Relaxed structures: CoCuIn2

In CoCuIn2, one In atom in 18 (next to 3 Co, 3 Cu and 3 In) was replaced by Al or Sn. All runs used one cell of 36 atoms, in which the atoms and the lattice relaxed.

CoCuIn2 (P6/mmm), spin-polarized, relaxed in r2SCAN:
{"group": "P6/mmm", "cell": {"a": 5.248, "c": 9.029}, "sites": [["Co", "3f", 0, 0.5, 0], ["Cu", "3g", 0, 0.5, 0.5], ["In", "1a", 0, 0, 0], ["In", "1b", 0, 0, 0.5], ["In", "4h", "1/3", "2/3", 0.2496]]}

CoCuIn2 (P6/mmm), spin-polarized, relaxed in PBEsol:
{"group": "P6/mmm", "cell": {"a": 5.215, "c": 8.84}, "sites": [["Co", "3f", 0, 0.5, 0], ["Cu", "3g", 0, 0.5, 0.5], ["In", "1a", 0, 0, 0], ["In", "1b", 0, 0, 0.5], ["In", "4h", "1/3", "2/3", 0.2439]]}

CoCuIn2 (P6/mmm), spin-polarized, relaxed in r2SCAN+rVV10:
{"group": "P6/mmm", "cell": {"a": 5.224, "c": 8.979}, "sites": [["Co", "3f", 0, 0.5, 0], ["Cu", "3g", 0, 0.5, 0.5], ["In", "1a", 0, 0, 0], ["In", "1b", 0, 0, 0.5], ["In", "4h", "1/3", "2/3", 0.2496]]}

Al substituting for In (next to 3 Co, 3 Cu and 3 In) in CoCuIn2 (P6/mmm), 1 in 18, spin-polarized, relaxed in r2SCAN:
{"group": "P31m", "cell": {"a": 9.07, "c": 8.967}, "sites": [["Al", "1a", 0, 0, 0.7539], ["Co", "3c", 0, 0.8385, 0.995], ["Co", "6d", 0.1664, 0.6668, 0.999], ["Cu", "3c", 0, 0.8373, 0.5078], ["Cu", "6d", 0.1662, 0.6672, 0.4996], ["In", "1a", 0, 0, 0.2514], ["In", "2b", "1/3", "2/3", 0.249], ["In", "2b", "1/3", "2/3", 0.7497], ["In", "3c", 0, 0.3334, 0.9973], ["In", "3c", 0, 0.3337, 0.5025], ["In", "3c", 0, 0.6697, 0.2489], ["In", "3c", 0, 0.6733, 0.7504]]}

Al substituting for In (next to 3 Co, 3 Cu and 3 In) in CoCuIn2 (P6/mmm), 1 in 18, spin-polarized, relaxed in PBEsol:
{"group": "P31m", "cell": {"a": 9.02, "c": 8.778}, "sites": [["Al", "1a", 0, 0, 0.2367], ["Co", "3c", 0, 0.839, 0.0054], ["Co", "6d", 0.1668, 0.6663, 0.0009], ["Cu", "3c", 0, 0.8373, 0.4921], ["Cu", "6d", 0.166, 0.6672, 0.5007], ["In", "1a", 0, 0, 0.7541], ["In", "2b", "1/3", "2/3", 0.2453], ["In", "2b", "1/3", "2/3", 0.7561], ["In", "3c", 0, 0.333, 0.0032], ["In", "3c", 0, 0.3335, 0.4973], ["In", "3c", 0, 0.6702, 0.7574], ["In", "3c", 0, 0.6728, 0.2437]]}

Al substituting for In (next to 3 Co, 3 Cu and 3 In) in CoCuIn2 (P6/mmm), 1 in 18, spin-polarized, relaxed in r2SCAN+rVV10:
{"group": "P31m", "cell": {"a": 9.033, "c": 8.919}, "sites": [["Al", "1a", 0, 0, 0.7538], ["Co", "3c", 0, 0.1616, 0.9951], ["Co", "6d", 0.1667, 0.4998, 0.999], ["Cu", "3c", 0, 0.1628, 0.5075], ["Cu", "6d", 0.1661, 0.499, 0.4995], ["In", "1a", 0, 0, 0.2513], ["In", "2b", "1/3", "2/3", 0.2493], ["In", "2b", "1/3", "2/3", 0.7495], ["In", "3c", 0, 0.3271, 0.7505], ["In", "3c", 0, 0.3302, 0.2488], ["In", "3c", 0, 0.6664, 0.5029], ["In", "3c", 0, 0.6666, 0.9973]]}

Sn substituting for In (next to 3 Co, 3 Cu and 3 In) in CoCuIn2 (P6/mmm), 1 in 18, spin-polarized, relaxed in r2SCAN:
{"group": "P31m", "cell": {"a": 9.094, "c": 9.029}, "sites": [["Co", "3c", 0, 0.1677, 0], ["Co", "6d", 0.1667, 0.4997, 0.0001], ["Cu", "3c", 0, 0.1665, 0.5013], ["Cu", "6d", 0.167, 0.4995, 0.5002], ["In", "1a", 0, 0, 0.2495], ["In", "2b", "1/3", "2/3", 0.2497], ["In", "2b", "1/3", "2/3", 0.7505], ["In", "3c", 0, 0.3338, 0.2499], ["In", "3c", 0, 0.3351, 0.7502], ["In", "3c", 0, 0.6657, 0.4958], ["In", "3c", 0, 0.6663, 0.0014], ["Sn", "1a", 0, 0, 0.7519]]}

Sn substituting for In (next to 3 Co, 3 Cu and 3 In) in CoCuIn2 (P6/mmm), 1 in 18, spin-polarized, relaxed in PBEsol:
{"group": "P31m", "cell": {"a": 9.047, "c": 8.814}, "sites": [["Co", "3c", 0, 0.8302, 0.0017], ["Co", "6d", 0.1673, 0.6661, 0.9997], ["Cu", "3c", 0, 0.8347, 0.4981], ["Cu", "6d", 0.1666, 0.6675, 0.5001], ["In", "1a", 0, 0, 0.76], ["In", "2b", "1/3", "2/3", 0.2443], ["In", "2b", "1/3", "2/3", 0.7554], ["In", "3c", 0, 0.3328, 0.9986], ["In", "3c", 0, 0.3341, 0.5027], ["In", "3c", 0, 0.6638, 0.2438], ["In", "3c", 0, 0.667, 0.7567], ["Sn", "1a", 0, 0, 0.2368]]}

Sn substituting for In (next to 3 Co, 3 Cu and 3 In) in CoCuIn2 (P6/mmm), 1 in 18, spin-polarized, relaxed in r2SCAN+rVV10:
{"group": "P31m", "cell": {"a": 9.054, "c": 8.981}, "sites": [["Co", "3c", 0, 0.8322, 0.0001], ["Co", "6d", 0.1666, 0.667, 0.9998], ["Cu", "3c", 0, 0.8336, 0.4987], ["Cu", "6d", 0.167, 0.6675, 0.4998], ["In", "1a", 0, 0, 0.7507], ["In", "2b", "1/3", "2/3", 0.2494], ["In", "2b", "1/3", "2/3", 0.7504], ["In", "3c", 0, 0.3337, 0.9988], ["In", "3c", 0, 0.3343, 0.5038], ["In", "3c", 0, 0.6647, 0.2498], ["In", "3c", 0, 0.6662, 0.7501], ["Sn", "1a", 0, 0, 0.2478]]}
